Relaxed structures: PbCuTiO4

In PbCuTiO4, every Cu atom was replaced by Mn, Fe or Zn. Each began in the structure of PbCuTiO4, and the atoms and the lattice relaxed within its symmetry.

PbCuTiO4 (I4mm), unstable to distortion according to a learned potential, relaxed in rev-vdW-DF2 (VASP):
{"group": "I4mm", "cell": {"a": 3.67, "c": 12.875}, "sites": [["Cu", "2a", 0, 0, 0.0104], ["O", "4b", 0, 0.5, 0.0353], ["O", "4b", 0, 0.5, 0.2208], ["Pb", "2a", 0, 0, 0.3343], ["Ti", "2a", 0, 0, 0.6432]]}
